Cubic Sc3SiC from first principles

The starting structure is a calculated one, made by putting other elements into a structure from the Materials Project or the Crystallography Open Database and relaxing it with the learned potential PET-OMat.

Structure relaxed by PBEsol in our DFT code. Relaxed separately: the machine-learned potential MACE-MPA-0, r2SCAN (our DFT code) and the hybrid HSE06 (our DFT code).

Computing times, on virtual CPUs of a shared AMD EPYC server
Method | k-points | One run
PBEsol (our DFT code) | 8×8×8 | 12 s on 1 CPU
r2SCAN (our DFT code) | 8×8×8 | 12 s on 1 CPU
OFR2 (VASP) | 8×8×8 | not given
HSE06 (our DFT code) | 7×7×7 | 43 s on 2 CPUs
G0W0@PBE (VASP) | 6×6×6 | not given
MACE-MPA-0 | n/a | under 1 s on 1 CPU
One run is the wall time to compute the 5-atom cell from scratch, at fixed geometry with those k-points, plus any analysis of its bands, orbitals and charges, which differs between methods. G0W0@PBE (VASP) takes its exchange and screening from every second k-point along each axis.

The formation energy's elemental references include diamond-cubic C. HSE06 tends to make a metal's bands too wide and its moments too large, so a GGA is often nearer to measurement. The density of states is a broadened average over interpolated bands, and can be 20% or more from the value at the Fermi level itself.

Property | PBEsol | MACE-MPA-0 | r2SCAN | HSE06
Formation energy (eV/atom) | −0.753 | −0.713 | −0.825 | −0.804
Volume per atom (Å³) | 16.81 | 17.22 | 17.25 | 17.15
Bulk modulus (GPa) | 116 | 107 | 114 | 117
Density of states at E_F (states/eV per atom) | 0.45 | n/a | 0.44 | 0.38
Shear modulus (GPa) | 93 | 81 | 94 | 98
Debye temperature from elasticity (K) | 665 | 624 | 672 | 684
Highest phonon at Γ (cm⁻¹) | 572 | 429 | 561 | 567

It has no band gap in PBEsol, and the states at the Fermi level are mainly Sc d. It has none in HSE06 either.

At 0 K, PBEsol finds no imaginary vibration at the zone centre, though MACE-MPA-0 finds it unstable, with imaginary vibration in a supercell of 40 atoms (down to 38i cm⁻¹).

The crystal is cubic (Pm-3m). Its primitive cell in extended XYZ format, in Å:
5
Lattice="4.3806 0 0 0 4.3806 0 0 0 4.3806" pbc="T T T"
C 2.19 2.19 2.19
Si 0 0 0
Sc 0 2.19 2.19
Sc 2.19 0 2.19
Sc 2.19 2.19 0